Relaxed structures: YAg3Si2

In YAg3Si2, every Ag atom was replaced by Mg, Cd or In. Each began in the structure of YAg3Si2, and the atoms and the lattice relaxed within its symmetry.

YMg3Si2 (P6/mmm), held on the lattice of YAg3Si2, relaxed in PBEsol (VASP):
{"group": "P6/mmm", "cell": {"a": 5.545, "c": 4.085}, "sites": [["Mg", "3g", 0, 0.5, 0.5], ["Si", "2c", "1/3", "2/3", 0], ["Y", "1a", 0, 0, 0]]}
